Relaxed structures: Ge3N4

The outermost plane of N on both faces of a (0001) film of Ge3N4 was replaced by P, As or Sb. The film has 35 atoms in its cell. They relaxed, at the in-plane lattice that an earlier step gave it.

A (0001) film of Ge3N4, about 8 Å thick, relaxed in PBE (VASP):
35
Lattice="8.1567 0 0 -4.0783 7.0639 0 0 0 19.2474" pbc="T T F"
N 0 4.709 6.193
N 5.446 0.304 6.429
N 1.619 2.195 6.429
N 5.17 4.565 6.429
Ge 0.054 2.905 6.695
Ge -1.59 5.565 6.695
Ge 1.536 5.658 6.695
Ge 5.578 1.263 7.994
Ge 2.383 1.602 7.994
N 4.078 2.355 8.047
Ge 4.274 4.199 7.994
N -1.101 2.441 8.058
N 2.515 4.89 8.058
N -1.414 6.797 8.058
N 5.682 0.299 9.624
N 1.496 1.993 9.624
Ge -0.161 2.832 9.624
N 0 4.709 9.624
N 5.056 4.771 9.624
Ge 1.706 5.508 9.624
Ge -1.545 5.787 9.624
N -1.101 2.441 11.19
N 4.078 2.355 11.201
N 2.515 4.89 11.19
N -1.414 6.797 11.19
Ge 5.578 1.263 11.254
Ge 2.383 1.602 11.254
Ge 4.274 4.199 11.254
Ge 0.054 2.905 12.553
Ge -1.59 5.565 12.553
Ge 1.536 5.658 12.553
N 5.446 0.304 12.818
N 1.619 2.195 12.818
N 5.17 4.565 12.818
N 0 4.709 13.055

A (0001) film of Ge3N4, about 8 Å thick, with P for the outermost N, relaxed in PBE (VASP):
35
Lattice="8.1567 0 0 -4.0783 7.0639 0 0 0 19.945" pbc="T T F"
P 0 4.709 5.642
N 5.605 0.367 6.785
N 1.594 2.026 6.785
N 5.036 4.671 6.785
Ge 0.02 2.745 6.953
Ge -1.711 5.674 6.953
Ge 1.691 5.709 6.953
Ge 5.602 1.298 8.362
Ge 2.401 1.563 8.362
N 4.078 2.355 8.388
N -1.086 2.479 8.416
Ge 4.231 4.203 8.362
N 2.475 4.884 8.416
N -1.389 6.765 8.416
N 5.68 0.317 9.972
N 1.513 1.987 9.972
Ge -0.129 2.848 9.972
N 0 4.709 9.972
N 5.042 4.76 9.972
Ge 1.677 5.529 9.972
Ge -1.548 5.752 9.972
N -1.086 2.479 11.529
N 2.475 4.884 11.529
N -1.389 6.765 11.529
Ge 5.602 1.298 11.583
Ge 2.401 1.563 11.583
N 4.078 2.355 11.557
Ge 4.231 4.203 11.583
Ge 0.02 2.745 12.992
Ge -1.711 5.674 12.992
Ge 1.691 5.709 12.992
N 5.605 0.367 13.16
N 1.594 2.026 13.16
N 5.036 4.671 13.16
P 0 4.709 14.303

A (0001) film of Ge3N4, about 8 Å thick, with As for the outermost N, relaxed in PBE (VASP):
35
Lattice="8.1567 0 0 -4.0783 7.0639 0 0 0 19.945" pbc="T T F"
As 0 4.709 5.473
N 5.634 0.376 6.786
N 1.587 1.997 6.786
N 5.014 4.691 6.786
Ge -0.004 2.689 6.927
Ge -1.747 5.723 6.927
Ge 1.752 5.716 6.927
Ge 5.603 1.299 8.366
Ge 2.402 1.562 8.366
N 4.078 2.355 8.383
N -1.084 2.474 8.419
Ge 4.23 4.203 8.366
N 2.478 4.888 8.419
N -1.394 6.765 8.419
N 5.668 0.315 9.972
N 1.518 1.998 9.972
Ge -0.126 2.852 9.972
N 0 4.709 9.972
N 5.05 4.751 9.972
Ge 1.671 5.528 9.972
Ge -1.545 5.747 9.972
N -1.084 2.474 11.526
N 2.478 4.888 11.526
N -1.394 6.765 11.526
Ge 5.603 1.299 11.579
Ge 2.402 1.562 11.579
N 4.078 2.355 11.562
Ge 4.23 4.203 11.579
Ge -0.004 2.689 13.018
Ge -1.747 5.723 13.018
Ge 1.752 5.716 13.018
N 5.634 0.376 13.159
N 1.587 1.997 13.159
N 5.014 4.691 13.159
As 0 4.709 14.472

A (0001) film of Ge3N4, about 8 Å thick, with Sb for the outermost N, relaxed in PBE (VASP):
35
Lattice="8.1567 0 0 -4.0783 7.0639 0 0 0 19.945" pbc="T T F"
Sb 0 4.709 5.463
N 6.41 0.598 6.827
N 1.391 1.214 6.827
Ge -0.326 1.992 6.808
N 4.434 5.253 6.827
Ge 2.516 5.785 6.808
Ge -2.19 6.35 6.808
N 4.078 2.355 8.232
Ge 5.639 1.331 8.41
Ge 2.411 1.515 8.41
Ge 4.185 4.218 8.41
N -1.094 2.528 8.456
N 2.436 4.852 8.456
N -1.342 6.747 8.456
N 5.582 0.291 9.972
N 1.539 2.084 9.972
Ge -0.133 2.907 9.972
N 0 4.709 9.972
N 5.113 4.689 9.972
Ge 1.627 5.495 9.972
Ge -1.494 5.726 9.972
Ge 5.639 1.331 11.535
Ge 2.411 1.515 11.535
N -1.094 2.528 11.489
Ge 4.185 4.218 11.535
N 2.436 4.852 11.489
N -1.342 6.747 11.489
N 4.078 2.355 11.713
N 6.41 0.598 13.118
N 1.391 1.214 13.118
Ge -0.326 1.992 13.137
N 4.434 5.253 13.118
Ge 2.516 5.785 13.137
Ge -2.19 6.35 13.137
Sb 0 4.709 14.482
